Relaxed structures: YVO4

The amount of H in YVO4 was varied, by putting it in place of one O atom in cells of 24 and 12 atoms. In each cell the atoms and the lattice relaxed.

H substituting for O in YVO4 (I41/a), 6.25% H, spin-polarized, relaxed in HSE06:
24
Lattice="2.5579 2.4994 5.6063 -2.4682 -2.5107 5.5708 5.0468 -5.0308 0.0459" pbc="T T T"
O 3.918 -3.23 0.902
O 1.16 -1.731 0.864
Y -0.001 -2.411 2.725
Y 5.033 -2.523 2.848
V 2.555 -0.009 2.832
O 1.824 -1.311 3.697
O 3.198 -3.794 3.759
O 5.827 -3.81 4.708
O 4.333 -1.394 4.737
O -0.67 -1.295 4.692
H 0.744 -3.826 4.791
Y 2.617 -2.486 5.628
V 0.056 -0.014 5.583
V 5.052 -0.098 5.747
O 3.871 -4.279 6.53
O 1.321 -0.714 6.483
O 1.306 -3.256 7.456
O 6.371 -3.206 7.53
O -1.163 -1.785 7.52
O 3.823 -1.72 7.524
V 5.076 -2.517 8.404
O 4.375 -3.779 9.282
O 0.887 -1.267 9.27
Y 0.103 -0.008 11.153

H substituting for O in YVO4 (I41/a), 6.25% H, spin-polarized, relaxed in PBEsol:
24
Lattice="2.5398 2.5165 5.5606 -2.47 -2.5074 5.5251 4.9996 -5.0135 0.0277" pbc="T T T"
O 3.863 -3.201 0.864
O 1.175 -1.727 0.86
Y -0.004 -2.423 2.714
Y 4.986 -2.515 2.8
V 2.532 -0.002 2.824
O 3.178 -3.766 3.731
O 1.785 -1.314 3.688
O 5.791 -3.772 4.635
O -0.698 -1.288 4.638
H 0.748 -3.756 4.721
O 4.276 -1.369 4.679
V 0.045 -0.002 5.532
Y 2.567 -2.48 5.589
V 5.008 -0.05 5.606
O 1.312 -0.71 6.449
O 3.811 -4.244 6.48
O 1.286 -3.248 7.391
O 6.321 -3.182 7.434
O -1.19 -1.764 7.436
O 3.759 -1.701 7.453
V 5.022 -2.493 8.334
O 4.293 -3.766 9.22
O 0.9 -1.259 9.23
Y 0.08 0.014 11.062

H substituting for O in YVO4 (I41/a), 6.25% H, spin-polarized, relaxed in r2SCAN:
24
Lattice="2.556 2.5074 5.6006 -2.4782 -2.5098 5.5666 5.0589 -5.0418 0.0363" pbc="T T T"
O 3.927 -3.238 0.891
O 1.166 -1.731 0.865
Y 0.001 -2.424 2.73
Y 5.04 -2.531 2.836
V 2.556 -0.012 2.83
O 1.814 -1.319 3.702
O 3.215 -3.797 3.755
O 5.845 -3.811 4.686
O 4.331 -1.387 4.721
O -0.688 -1.29 4.68
H 0.753 -3.807 4.776
Y 2.611 -2.491 5.62
V 0.049 -0.008 5.581
V 5.06 -0.081 5.72
O 3.871 -4.272 6.528
O 1.321 -0.722 6.487
O 1.302 -3.268 7.441
O 6.381 -3.219 7.504
O -1.179 -1.775 7.501
O 3.818 -1.716 7.508
V 5.08 -2.522 8.387
O 4.367 -3.79 9.276
O 0.889 -1.264 9.271
Y 0.088 0.002 11.142

H substituting for O in YVO4 (I41/a), 6.25% H, spin-polarized, relaxed in r2SCAN+D3(BJ)-ATM:
24
Lattice="2.5488 2.505 5.583 -2.4754 -2.5007 5.548 5.0512 -5.0324 0.0313" pbc="T T T"
O 3.918 -3.231 0.883
O 1.167 -1.725 0.864
Y 0.003 -2.422 2.725
Y 5.03 -2.525 2.823
V 2.55 -0.011 2.819
O 3.211 -3.789 3.741
O 1.807 -1.315 3.692
H 0.753 -3.789 4.749
O 5.836 -3.803 4.665
O 4.32 -1.38 4.699
O -0.69 -1.284 4.664
Y 2.603 -2.484 5.599
V 0.046 -0.005 5.566
V 5.048 -0.073 5.692
O 3.862 -4.256 6.507
O 1.317 -0.72 6.469
O 1.295 -3.26 7.41
O 6.369 -3.213 7.474
O -1.18 -1.762 7.473
O 3.808 -1.709 7.48
V 5.069 -2.515 8.356
O 4.355 -3.779 9.246
O 0.888 -1.26 9.246
Y 0.081 0.009 11.107

H substituting for O in YVO4 (I41/a), 12.5% H, spin-polarized, relaxed in HSE06:
12
Lattice="5.1047 -0.0416 0.1012 -0.0451 4.995 0.0146 2.6869 -2.4972 5.6032" pbc="T T T"
V 2.485 2.342 0.256
O 3.963 1.759 0.943
O 1.213 3.343 0.924
O 3.871 -0.731 1.911
O 1.377 0.864 1.898
V 2.599 0.006 2.786
Y 5.087 2.556 2.839
O 1.881 -1.258 3.655
O 3.319 1.214 3.741
O 4.48 -1.404 4.746
H 5.868 1.088 4.853
Y 2.747 -2.473 5.588

H substituting for O in YVO4 (I41/a), 12.5% H, spin-polarized, relaxed in PBEsol:
12
Lattice="5.1081 -0.1082 0.0926 -0.1113 4.9339 0.0432 2.7135 -2.4698 5.5228" pbc="T T T"
V 2.423 2.253 0.331
O 3.952 1.674 0.934
O 1.206 3.355 0.965
O 1.393 0.917 1.809
O 3.914 -0.801 1.886
V 2.599 -0.035 2.705
Y 5.063 2.435 2.841
O 1.869 -1.277 3.622
O 3.297 1.176 3.704
O 4.478 -1.38 4.662
H 5.835 1.046 4.801
Y 2.627 2.467 5.532

H substituting for O in YVO4 (I41/a), 12.5% H, spin-polarized, relaxed in r2SCAN:
12
Lattice="5.1243 -0.0676 0.0915 -0.0712 4.9849 0.0307 2.6999 -2.4879 5.578" pbc="T T T"
V 2.476 2.33 0.277
O 3.972 1.728 0.942
O 1.208 3.353 0.942
O 3.891 -0.765 1.895
O 1.385 0.88 1.869
V 2.606 -0.008 2.759
Y 5.092 2.515 2.848
O 1.876 -1.269 3.649
O 3.324 1.203 3.734
O 4.486 -1.391 4.715
H 5.877 1.089 4.831
Y 2.745 -2.466 5.555

H substituting for O in YVO4 (I41/a), 12.5% H, spin-polarized, relaxed in r2SCAN+D3(BJ)-ATM:
12
Lattice="5.1162 -0.0768 0.0886 -0.0803 4.9679 0.0341 2.6975 -2.4805 5.5553" pbc="T T T"
V 2.467 2.322 0.281
O 3.964 1.712 0.938
O 1.205 3.349 0.946
O 3.884 -0.777 1.883
O 1.381 0.883 1.859
V 2.6 -0.015 2.743
Y 5.079 2.494 2.842
O 1.87 -1.269 3.639
O 3.317 1.191 3.722
O 4.476 -1.386 4.693
H 5.866 1.084 4.808
Y 2.737 -2.461 5.53
